Relaxed structures: Pt2PdNiGe4

In Pt2PdNiGe4, every Pt atom was replaced by Co or Ir. Each began in the structure of Pt2PdNiGe4, and the atoms and the lattice relaxed within its symmetry.

Pt2PdNiGe4 (Pm), relaxed in PBEsol (VASP):
{"group": "Pm", "cell": {"a": 5.609, "b": 3.616, "c": 6.058, "beta": 90.1}, "sites": [["Ge", "1a", 0.1752, 0, 0.4006], ["Ge", "1a", 0.6999, 0, 0.0973], ["Ge", "1b", 0.3106, 0.5, 0.923], ["Ge", "1b", 0.8217, 0.5, 0.5757], ["Ni", "1b", 0.9961, 0.5, 0.1951], ["Pd", "1b", 0.493, 0.5, 0.3057], ["Pt", "1a", 0.0037, 0, 0.8151], ["Pt", "1a", 0.4998, 0, 0.6875]]}

Pt2PdNiGe4 (Pm), relaxed in vdW-DF-cx (SIESTA):
{"group": "Pm", "cell": {"a": 5.707, "b": 3.629, "c": 6.088, "beta": 90.2}, "sites": [["Ge", "1a", 0.1752, 0, 0.3991], ["Ge", "1a", 0.7009, 0, 0.0979], ["Ge", "1b", 0.3104, 0.5, 0.9229], ["Ge", "1b", 0.8213, 0.5, 0.5758], ["Ni", "1b", 0.996, 0.5, 0.1931], ["Pd", "1b", 0.4916, 0.5, 0.3073], ["Pt", "1a", 0.0044, 0, 0.8165], ["Pt", "1a", 0.5002, 0, 0.6873]]}

Co2PdNiGe4 (Pm), relaxed in PBEsol (VASP):
{"group": "Pm", "cell": {"a": 5.328, "b": 3.404, "c": 5.997, "beta": 90.49}, "sites": [["Co", "1a", 0.0101, 0, 0.8009], ["Co", "1a", 0.5039, 0, 0.7001], ["Ge", "1a", 0.1743, 0, 0.4306], ["Ge", "1a", 0.7016, 0, 0.0639], ["Ge", "1b", 0.3055, 0.5, 0.9047], ["Ge", "1b", 0.8077, 0.5, 0.6044], ["Ni", "1b", 0.9991, 0.5, 0.1869], ["Pd", "1b", 0.4978, 0.5, 0.3085]]}

Co2PdNiGe4 (Pm), relaxed in vdW-DF-cx (SIESTA):
{"group": "Pm", "cell": {"a": 5.411, "b": 3.405, "c": 6.036, "beta": 90.52}, "sites": [["Co", "1a", 0.0106, 0, 0.803], ["Co", "1a", 0.5035, 0, 0.6987], ["Ge", "1a", 0.1728, 0, 0.4302], ["Ge", "1a", 0.7017, 0, 0.0631], ["Ge", "1b", 0.3058, 0.5, 0.904], ["Ge", "1b", 0.8082, 0.5, 0.6052], ["Ni", "1b", 0.9995, 0.5, 0.1855], ["Pd", "1b", 0.4978, 0.5, 0.3103]]}

Ir2PdNiGe4 (Pm), relaxed in vdW-DF-cx (SIESTA):
{"group": "Pm", "cell": {"a": 5.549, "b": 3.612, "c": 6.129, "beta": 90.34}, "sites": [["Ge", "1a", 0.1751, 0, 0.4103], ["Ge", "1a", 0.699, 0, 0.0865], ["Ge", "1b", 0.3087, 0.5, 0.9176], ["Ge", "1b", 0.8166, 0.5, 0.584], ["Ir", "1a", 0.0066, 0, 0.8059], ["Ir", "1a", 0.5034, 0, 0.6985], ["Ni", "1b", 0.9965, 0.5, 0.1902], ["Pd", "1b", 0.4942, 0.5, 0.3069]]}

Co2PdNiGe4 (Pm), held on the lattice of Pt2PdNiGe4, relaxed in PBEsol (VASP):
{"group": "Pm", "cell": {"a": 5.609, "b": 3.616, "c": 6.058, "beta": 90.1}, "sites": [["Co", "1a", 0.0043, 0, 0.7941], ["Co", "1a", 0.4987, 0, 0.7069], ["Ge", "1a", 0.1829, 0, 0.4254], ["Ge", "1a", 0.7084, 0, 0.0708], ["Ge", "1b", 0.2978, 0.5, 0.8979], ["Ge", "1b", 0.8023, 0.5, 0.6099], ["Ni", "1b", 0.0034, 0.5, 0.1863], ["Pd", "1b", 0.5022, 0.5, 0.3087]]}

Co2PdNiGe4 (Pm), held on the lattice of Pt2PdNiGe4, relaxed in vdW-DF-cx (SIESTA):
{"group": "Pm", "cell": {"a": 5.704, "b": 3.631, "c": 6.089, "beta": 90.19}, "sites": [["Co", "1a", 0.0053, 0, 0.7959], ["Co", "1a", 0.4983, 0, 0.7047], ["Ge", "1a", 0.1813, 0, 0.4237], ["Ge", "1a", 0.7111, 0, 0.0717], ["Ge", "1b", 0.298, 0.5, 0.897], ["Ge", "1b", 0.8002, 0.5, 0.6146], ["Ni", "1b", 0.0036, 0.5, 0.182], ["Pd", "1b", 0.5022, 0.5, 0.3104]]}
